Relaxed structures: B2AsP

Superlattices of B2AsP and B2SbP were built with (001) interfaces. Each has n planes of As and then n of Sb, and n was varied. Indices refer to the conventional cell of the ordered crystal (Pmc21). On the hexagonal axes of the simpler crystal in which P and As aren't told apart, (001) is of the type {0001}. Each stands free: its atoms and lattice relaxed, so the two kinds of layer share one in-plane lattice. The two pure crystals are given unstrained, in the same structure.

B4SbAsP2 (Pm), 1 + 1 superlattice, relaxed in PBEsol (Quantum ESPRESSO):
{"group": "Pm", "cell": {"a": 5.551, "b": 3.341, "c": 5.816, "beta": 90.04}, "sites": [["As", "1a", 0.8744, 0, 0.3262], ["B", "1a", 0.4964, 0, 0.3074], ["B", "1a", 0.9707, 0, 0.6773], ["B", "1b", 0.0144, 0.5, 0.1552], ["B", "1b", 0.5201, 0.5, 0.8618], ["P", "1b", 0.3774, 0.5, 0.1618], ["P", "1b", 0.8712, 0.5, 0.8408], ["Sb", "1a", 0.3722, 0, 0.6695]]}

B4SbAsP2 (Pm), 1 + 1 superlattice, relaxed in r2SCAN (VASP):
{"group": "Pm", "cell": {"a": 5.571, "b": 3.351, "c": 5.837, "beta": 90.02}, "sites": [["As", "1a", 0.8745, 0, 0.3263], ["B", "1a", 0.497, 0, 0.3072], ["B", "1a", 0.9707, 0, 0.6772], ["B", "1b", 0.0139, 0.5, 0.1554], ["B", "1b", 0.52, 0.5, 0.8621], ["P", "1b", 0.3779, 0.5, 0.1613], ["P", "1b", 0.8705, 0.5, 0.8408], ["Sb", "1a", 0.3724, 0, 0.6696]]}

B4SbAsP2 (Pm), 2 + 2 superlattice, relaxed in HSE06 (VASP):
{"group": "Pm", "cell": {"a": 5.815, "b": 3.34, "c": 11.095, "beta": 90.07}, "sites": [["As", "1a", 0.3288, 0, 0.9381], ["As", "1a", 0.6722, 0, 0.1853], ["B", "1a", 0.3079, 0, 0.7498], ["B", "1a", 0.3226, 0, 0.234], ["B", "1a", 0.6778, 0, 0.9965], ["B", "1a", 0.6927, 0, 0.4868], ["B", "1b", 0.1387, 0.5, 0.5141], ["B", "1b", 0.1556, 0.5, 0.0033], ["B", "1b", 0.8487, 0.5, 0.2514], ["B", "1b", 0.8568, 0.5, 0.7654], ["P", "1b", 0.1564, 0.5, 0.6934], ["P", "1b", 0.1638, 0.5, 0.181], ["P", "1b", 0.838, 0.5, 0.9407], ["P", "1b", 0.8424, 0.5, 0.4337], ["Sb", "1a", 0.3268, 0, 0.4354], ["Sb", "1a", 0.6709, 0, 0.6878]]}

B4SbAsP2 (Pm), 2 + 2 superlattice, relaxed in PBEsol (Quantum ESPRESSO):
{"group": "Pm", "cell": {"a": 5.813, "b": 3.341, "c": 11.101, "beta": 90.07}, "sites": [["As", "1a", 0.3288, 0, 0.9381], ["As", "1a", 0.6722, 0, 0.1854], ["B", "1a", 0.3078, 0, 0.7495], ["B", "1a", 0.322, 0, 0.2339], ["B", "1a", 0.6782, 0, 0.9963], ["B", "1a", 0.6929, 0, 0.4866], ["B", "1b", 0.1386, 0.5, 0.5144], ["B", "1b", 0.155, 0.5, 0.0036], ["B", "1b", 0.8492, 0.5, 0.2519], ["B", "1b", 0.857, 0.5, 0.7656], ["P", "1b", 0.1567, 0.5, 0.6933], ["P", "1b", 0.1636, 0.5, 0.1812], ["P", "1b", 0.8378, 0.5, 0.9408], ["P", "1b", 0.8425, 0.5, 0.4336], ["Sb", "1a", 0.3268, 0, 0.4352], ["Sb", "1a", 0.6708, 0, 0.6875]]}

B4SbAsP2 (Pm), 2 + 2 superlattice, relaxed in r2SCAN (VASP):
{"group": "Pm", "cell": {"a": 5.835, "b": 3.352, "c": 11.141, "beta": 90.07}, "sites": [["As", "1a", 0.3286, 0, 0.9381], ["As", "1a", 0.6722, 0, 0.1852], ["B", "1a", 0.3072, 0, 0.7498], ["B", "1a", 0.3222, 0, 0.2338], ["B", "1a", 0.6783, 0, 0.9965], ["B", "1a", 0.6933, 0, 0.4867], ["B", "1b", 0.1385, 0.5, 0.5143], ["B", "1b", 0.1552, 0.5, 0.0034], ["B", "1b", 0.849, 0.5, 0.2515], ["B", "1b", 0.8571, 0.5, 0.7656], ["P", "1b", 0.1559, 0.5, 0.6934], ["P", "1b", 0.1638, 0.5, 0.1809], ["P", "1b", 0.8382, 0.5, 0.9406], ["P", "1b", 0.8427, 0.5, 0.4337], ["Sb", "1a", 0.327, 0, 0.4354], ["Sb", "1a", 0.6707, 0, 0.6879]]}

B2SbP (Pmc21), relaxed in HSE06 (VASP):
{"group": "Pmc2_1", "cell": {"a": 3.411, "b": 5.962, "c": 5.671}, "sites": [["B", "2a", 0, 0.307, 0.5235], ["B", "2b", 0.5, 0.1384, 0.9759], ["P", "2b", 0.5, 0.1563, 0.626], ["Sb", "2a", 0, 0.3262, 0.1261]]}

B2SbP (Pmc21), relaxed in PBEsol (Quantum ESPRESSO):
{"group": "Pmc2_1", "cell": {"a": 3.409, "b": 5.956, "c": 5.672}, "sites": [["B", "2a", 0, 0.3069, 0.5238], ["B", "2b", 0.5, 0.1381, 0.9754], ["P", "2b", 0.5, 0.1566, 0.626], ["Sb", "2a", 0, 0.3263, 0.1265]]}

B2SbP (Pmc21), relaxed in r2SCAN (VASP):
{"group": "Pmc2_1", "cell": {"a": 3.424, "b": 5.987, "c": 5.698}, "sites": [["B", "2a", 0, 0.3064, 0.5236], ["B", "2b", 0.5, 0.1379, 0.9756], ["P", "2b", 0.5, 0.1559, 0.6262], ["Sb", "2a", 0, 0.3263, 0.1262]]}
